Computed properties of SrPt2B2 (Fddd)

This crystal was built from SrIr2B2 (Fddd) by replacing Ir by Pt.

r2SCAN: meta-GGA DFT (VASP), gave the structure
PBEsol: plane-wave DFT (VASP), relaxed for itself
PET-OMat-S: machine-learned potential, relaxed for itself

Computing times, on virtual CPUs of a shared Intel Xeon server
Method | k-points | One run
r2SCAN (VASP) | 7×7×7 | not given
r2SCAN (GPAW) | 7×7×7 | 10 min on 8 CPUs
PBEsol (VASP) | 7×7×7 | not given
PET-OMat-S | n/a | under 1 s on 1 CPU
One run is the wall time to compute the 10-atom cell from scratch, at fixed geometry with those k-points, plus any analysis of its bands, orbitals and charges, which differs between methods.

A machine-learned potential finds that this structure, once disturbed, distorts and gains at least 57 meV per atom. The density of states is a broadened average over interpolated bands, and can be 20% or more from the value at the Fermi level itself.

The crystal is orthorhombic, Fddd (No. 70, origin choice 1), with a = 6.272 Å, b = 10.067 Å, c = 10.230 Å. Its sites are B 16g (0, 0, 0.3318); Sr 8a (0, 0, 0); Pt 16f (0, 0.3598, 0).

At 0 K, PET-OMat-S finds it unstable, with imaginary vibration in a supercell of 80 atoms (down to 53i cm⁻¹).

Formation energy (eV/atom): r2SCAN gives −0.599, PBEsol gives −0.520, PET-OMat-S gives −0.495
Volume per atom (Å³): r2SCAN gives 16.15, PBEsol gives 15.84, PET-OMat-S gives 16.36
Bulk modulus (GPa): PET-OMat-S gives 139
Density of states at E_F (states/eV per atom): r2SCAN gives 0.41, PBEsol gives 0.43

It has no band gap in r2SCAN, and the states at the Fermi level are mainly Pt d and Pt p.